AgVF6 (C2/m)

The starting structure is a calculated one, made by putting other elements into a structure from the Materials Project or the Crystallography Open Database and relaxing it with the learned potential PET-OMat.

How was it computed?
Our DFT code relaxed the cell in PBEsol, with our DFT code's soft PAW datasets, plane waves to 420 eV, Gaussian smearing of 0.02 eV. That geometry also served for the hybrid HSE06 (our DFT code) and r2SCAN (Quantum ESPRESSO).

Computing times, on virtual CPUs of a shared AMD EPYC server
Method | k-points | One run
PBEsol (our DFT code) | 6×6×6 | 39 s on 1 CPU
r2SCAN (Quantum ESPRESSO) | 6×6×6 | not given
HSE06 (our DFT code) | 3×3×3 | 35 s on 1 CPU
Hartree-Fock (our DFT code) | 3×3×3 | 57 s on 1 CPU
One run is the wall time to compute the 8-atom cell from scratch, at fixed geometry with those k-points, plus any analysis of its bands, orbitals and charges, which differs between methods.

Where are the atoms?
data_AgVF6
_symmetry_space_group_name_H-M 'C2/m'
_symmetry_Int_Tables_number 12
_cell_length_a 9.549
_cell_length_b 5.855
_cell_length_c 5.545
_cell_angle_alpha 90
_cell_angle_beta 124.87
_cell_angle_gamma 90
loop_
_atom_site_label
_atom_site_fract_x
_atom_site_fract_y
_atom_site_fract_z
F1 0.288 0 0.4136
F2 0.4385 0.2161 0.2283
V1 0 0.5 0.5
Ag1 0 0 0

What is known of its stability?
At 0 K, PBEsol finds it unstable, with imaginary vibration at the zone centre (down to 35i cm⁻¹).

What does the calculation predict?
Property | Method and value
Band gap (eV) | PBEsol gives 1.06, HSE06 gives 2.11, r2SCAN gives 1.20
Formation energy (eV/atom) | PBEsol gives −2.323
Volume per atom (Å³) | PBEsol gives 15.90
Highest TO phonon at Γ (cm⁻¹) | PBEsol gives 621

In PBEsol the gap is direct; the valence edge is mainly Ag d; the conduction edge is mainly V d. Hartree-Fock typically makes a semiconductor's gap 5.9 eV too wide. Hartree-Fock in our DFT code disagrees on the band gap, giving 10.61 eV. BEEF-vdW in the program VASP has no result, as it relaxes the parent to another structure. Local-orbital optB88-vdW in the program CP2K has no result, as its relaxation didn't settle in 14 steps.

What has been measured?
A sample of this composition has been made, with a cell that fits P-4c2 (quoted by Mazej et al., 2007).